Tetragonal RbNaPb2F6 from first principles

This crystal was derived from CsLiPb2Cl6 (P4/mmm; itself made from CsPbI3 by substitution) by replacing Cs by Rb, then replacing Li by Na, then replacing Cl by F.

The geometry is from LDA (GPAW, 600 eV cutoff) under symmetry constraints. Single-point runs followed with the hybrid HSEsol (VASP). Values from the machine-learned potential SevenNet-l3i5 follow a separate relaxation.

Computing times, on virtual CPUs of a shared server
Method | k-points | One run
LDA (GPAW) | 5×5×3 | 76 s on 2 CPUs
HSEsol (VASP) | 3×3×2 | not given
SevenNet-l3i5 | n/a | under 1 s on 1 CPU
One run is the wall time to compute the 10-atom cell from scratch, at fixed geometry with those k-points, plus any analysis of its bands, orbitals and charges, which differs between methods.

An atom moved by 0.9 Å as the cell relaxed, so its bonds may not be those that it was built with. A machine-learned potential finds that this structure, once disturbed, distorts and gains at least 110 meV per atom. The HSEsol k-mesh misses a band edge, which was reached by a step of 0.29 eV along the LDA bands. Spin-orbit coupling is left out of the properties listed below, though the crystal holds Pb.

Tetragonal, P4/mmm (No. 123), with a = 4.357 Å, c = 9.972 Å
Na 1d (1/2, 1/2, 1/2)
F 4i (0, 1/2, 0.344), 1a (0, 0, 0), 1b (0, 0, 1/2)
Rb 1c (1/2, 1/2, 0)
Pb 2g (0, 0, 0.278)

Rb has 4 F at 3.08 Å; Pb has 6 F at 2.21 to 2.77 Å.

At 0 K, LDA finds it unstable, with imaginary vibration at the zone centre (down to 116i cm⁻¹).

Band gap (eV): LDA gives 2.47, HSEsol gives 3.80
Formation energy (eV/atom): LDA gives −2.468, SevenNet-l3i5 gives −2.429
Volume per atom (Å³): LDA gives 18.93, SevenNet-l3i5 gives 22.31
Highest TO phonon at Γ (cm⁻¹): LDA gives 447, SevenNet-l3i5 gives 417

In LDA the gap is indirect; the valence edge is mainly F p and Pb s.